Trigonal ScGe2BiTe5 from first principles

The starting structure is that of Ge2Bi2Te5 (R3m), with 1/2 of the Bi replaced by Sc in one ordered arrangement.

r2SCAN+rVV10: meta-GGA DFT (VASP), gave the structure
LDA: plane-wave DFT (VASP), relaxed for itself

Computing times, on virtual CPUs of a shared AMD EPYC server
Method | k-points | One run
r2SCAN+rVV10 (VASP) | 8×8×8 | 4.5 min on 12 CPUs
LDA (VASP) | 8×8×8 | 85 s on 12 CPUs
MS-PBEl (VASP) | 8×8×8 | 5.9 min on 6 CPUs
r2SCAN (VASP) | 8×8×8 | 22 min on 2 CPUs
One run is the wall time to compute the 9-atom cell from scratch, at fixed geometry with those k-points, plus any analysis of its bands, orbitals and charges, which differs between methods.

The density of states is a broadened average over interpolated bands, and can be 20% or more from the value at the Fermi level itself.

The crystal is trigonal (R3m). Its primitive cell in extended XYZ format, in Å:
9
Lattice="2.0897 3.6194 0 -2.0897 3.6194 0 0 -2.413 18.0956" pbc="T T T"
Sc 0 0 5.441
Ge 0 4.826 13.124
Ge 0 2.413 9.456
Te 0 2.413 3.668
Te 0 0 10.906
Te 0 4.826 7.026
Te 0 4.826 17.689
Te 0 2.413 14.549
Bi 0 4.826 1.38

Method | Formation energy (eV/atom) | Density of states within 0.4 eV of E_F (states/eV per atom)
r2SCAN+rVV10 | −0.463 | 0.21
LDA | −0.409 | 0.23